Crystal record: AuScHg2 (Fm-3m)

This crystal was derived from AuCuZn2 (Fm-3m) by replacing Cu by Sc, then replacing Zn by Hg.

PBE: plane-wave DFT (VASP), gave the structure
PET-MAD-S 1.6: machine-learned potential, relaxed for itself
r2SCAN: meta-GGA DFT (GPAW), relaxed for itself

Computing times, on virtual CPUs of a shared server
Method | k-points | One run
PBE (VASP) | 9×9×9 | not given
r2SCAN (GPAW) | 9×9×9 | 2.7 min on 4 CPUs
PET-MAD-S 1.6 | n/a | under 1 s on 1 CPU
One run is the wall time to compute the 4-atom cell from scratch, at fixed geometry with those k-points, plus any analysis of its bands, orbitals and charges, which differs between methods.

A machine-learned potential finds that this structure, once disturbed, distorts and gains at least 50 meV per atom. The density of states is a broadened average over interpolated bands, and can be 20% or more from the value at the Fermi level itself. The Fermi velocity is from interpolated bands, which at times puts it 10 to 20% too low.

Property | PBE | PET-MAD-S 1.6 | r2SCAN
Formation energy (eV/atom) | −0.319 | −0.352 | n/a
Volume per atom (Å³) | 20.41 | 19.92 | 19.94
Bulk modulus (GPa) | 87 | 87 | n/a
Density of states at E_F (states/eV per atom) | 0.44 | n/a | 0.39
Shear modulus (GPa) | 15 | 21 | n/a
Highest phonon at Γ (cm⁻¹) | 157 | 160 | n/a
Mean Fermi velocity (10⁵ m/s) | 7.1 | n/a | 7.7

It has no band gap in PBE. Local-orbital PBEsol in the program SIESTA disagrees on the formation energy, giving −0.736 eV/atom.

At 0 K, PBE finds no imaginary vibration at the zone centre, though PET-MAD-S 1.6 finds a vibration that is very soft or unstable.

The crystal is cubic (Fm-3m). Its primitive cell in extended XYZ format, in Å:
4
Lattice="0 3.4433 3.4433 3.4433 0 3.4433 3.4433 3.4433 0" pbc="T T T"
Sc 3.443 3.443 3.443
Hg 5.165 5.165 5.165
Hg 1.722 1.722 1.722
Au 0 0 0